Relaxed structures: MgLaCuZn

In MgLaCuZn, a fraction x of the Cu atoms was replaced by Au. Every composition used one cell of 12 atoms with 3 of these sites, and the atoms and the lattice relaxed.

MgLaCuZn (Imm2), relaxed in r2SCAN (our DFT code):
{"group": "Imm2", "cell": {"a": 4.918, "b": 4.925, "c": 6.967}, "sites": [["Cu", "2b", 0, 0.5, 0.2498], ["La", "2a", 0, 0, 0], ["Mg", "2a", 0, 0, 0.5001], ["Zn", "2b", 0, 0.5, 0.7501]]}

MgLaCuZn (Imm2), relaxed in PBEsol (our DFT code):
{"group": "Imm2", "cell": {"a": 4.863, "b": 4.866, "c": 6.889}, "sites": [["Cu", "2b", 0, 0.5, 0.75], ["La", "2a", 0, 0, 0], ["Mg", "2a", 0, 0, 0.4999], ["Zn", "2b", 0, 0.5, 0.2501]]}

MgLaCuZn (Imm2), relaxed in BEEF-vdW (VASP):
{"group": "Imm2", "cell": {"a": 4.981, "b": 4.988, "c": 7.057}, "sites": [["Cu", "2b", 0, 0.5, 0.2497], ["La", "2a", 0, 0, 0], ["Mg", "2a", 0, 0, 0.5001], ["Zn", "2b", 0, 0.5, 0.7502]]}

MgLaCuZn (Imm2), relaxed in r2SCAN+SOC (our DFT code):
{"group": "Imm2", "cell": {"a": 4.917, "b": 4.924, "c": 6.965}, "sites": [["Cu", "2b", 0, 0.5, 0.7501], ["La", "2a", 0, 0, 0], ["Mg", "2a", 0, 0, 0.4999], ["Zn", "2b", 0, 0.5, 0.2499]]}

MgLaCuZn (Imm2), relaxed in HSE06 (our DFT code):
{"group": "Imm2", "cell": {"a": 4.95, "b": 4.962, "c": 7.023}, "sites": [["Cu", "2b", 0, 0.5, 0.2494], ["La", "2a", 0, 0, 0], ["Mg", "2a", 0, 0, 0.5002], ["Zn", "2b", 0, 0.5, 0.7505]]}

Mg3La3Cu2AuZn3 (Imm2), relaxed in PBEsol (our DFT code):
{"group": "Imm2", "cell": {"a": 4.895, "b": 14.722, "c": 6.939}, "sites": [["Au", "2b", 0, 0.5, 0.7556], ["Cu", "4d", 0, 0.1656, 0.7472], ["La", "2a", 0, 0, 0.9915], ["La", "4d", 0, 0.3294, 0.0044], ["Mg", "2a", 0, 0, 0.5002], ["Mg", "4d", 0, 0.3338, 0.4999], ["Zn", "2b", 0, 0.5, 0.2413], ["Zn", "4d", 0, 0.1645, 0.2542]]}

Mg3La3Cu2AuZn3 (Imm2), relaxed in BEEF-vdW (VASP):
{"group": "Imm2", "cell": {"a": 5.015, "b": 15.094, "c": 7.109}, "sites": [["Au", "2b", 0, 0.5, 0.7538], ["Cu", "4d", 0, 0.1663, 0.7491], ["La", "2a", 0, 0, 0.9922], ["La", "4d", 0, 0.3302, 0.0039], ["Mg", "2a", 0, 0, 0.5012], ["Mg", "4d", 0, 0.3331, 0.4991], ["Zn", "2b", 0, 0.5, 0.2437], ["Zn", "4d", 0, 0.1653, 0.2524]]}

Mg3La3Cu2AuZn3 (Imm2), relaxed in r2SCAN+SOC (our DFT code):
{"group": "Imm2", "cell": {"a": 4.946, "b": 14.897, "c": 7.008}, "sites": [["Au", "2b", 0, 0.5, 0.7561], ["Cu", "4d", 0, 0.1655, 0.7477], ["La", "2a", 0, 0, 0.9925], ["La", "4d", 0, 0.3298, 0.0039], ["Mg", "2a", 0, 0, 0.4988], ["Mg", "4d", 0, 0.3341, 0.5005], ["Zn", "2b", 0, 0.5, 0.2414], ["Zn", "4d", 0, 0.1656, 0.2535]]}

Mg3La3Cu2AuZn3 (Imm2), relaxed in HSE06 (our DFT code):
{"group": "Imm2", "cell": {"a": 4.975, "b": 15.001, "c": 7.061}, "sites": [["Au", "2b", 0, 0.5, 0.7556], ["Cu", "4d", 0, 0.1656, 0.7485], ["La", "2a", 0, 0, 0.9938], ["La", "4d", 0, 0.3304, 0.0033], ["Mg", "2a", 0, 0, 0.4994], ["Mg", "4d", 0, 0.334, 0.4999], ["Zn", "2b", 0, 0.5, 0.2428], ["Zn", "4d", 0, 0.1656, 0.2525]]}

Mg3La3CuAu2Zn3 (Imm2), relaxed in PBEsol (our DFT code):
{"group": "Imm2", "cell": {"a": 4.929, "b": 14.839, "c": 6.982}, "sites": [["Au", "4d", 0, 0.168, 0.7538], ["Cu", "2b", 0, 0.5, 0.743], ["La", "2a", 0, 0, 0.0088], ["La", "4d", 0, 0.3379, 0.9957], ["Mg", "2a", 0, 0, 0.5007], ["Mg", "4d", 0, 0.3328, 0.4997], ["Zn", "2b", 0, 0.5, 0.2598], ["Zn", "4d", 0, 0.1694, 0.2447]]}

MgLaAuZn (Imm2), relaxed in r2SCAN (our DFT code):
{"group": "Imm2", "cell": {"a": 5.022, "b": 5.037, "c": 7.106}, "sites": [["Au", "2b", 0, 0.5, 0.7508], ["La", "2a", 0, 0, 0], ["Mg", "2a", 0, 0, 0.4998], ["Zn", "2b", 0, 0.5, 0.2493]]}

MgLaAuZn (Imm2), relaxed in PBEsol (our DFT code):
{"group": "Imm2", "cell": {"a": 4.969, "b": 4.976, "c": 7.029}, "sites": [["Au", "2b", 0, 0.5, 0.7502], ["La", "2a", 0, 0, 0], ["Mg", "2a", 0, 0, 0.4999], ["Zn", "2b", 0, 0.5, 0.2498]]}

MgLaAuZn (Imm2), relaxed in BEEF-vdW (VASP):
{"group": "Imm2", "cell": {"a": 5.092, "b": 5.103, "c": 7.2}, "sites": [["Au", "2b", 0, 0.5, 0.2495], ["La", "2a", 0, 0, 0], ["Mg", "2a", 0, 0, 0.5001], ["Zn", "2b", 0, 0.5, 0.7504]]}

MgLaAuZn (Imm2), relaxed in HSE06 (our DFT code):
{"group": "Imm2", "cell": {"a": 5.038, "b": 5.053, "c": 7.13}, "sites": [["Au", "2b", 0, 0.5, 0.2493], ["La", "2a", 0, 0, 0.9999], ["Mg", "2a", 0, 0, 0.5002], ["Zn", "2b", 0, 0.5, 0.7506]]}
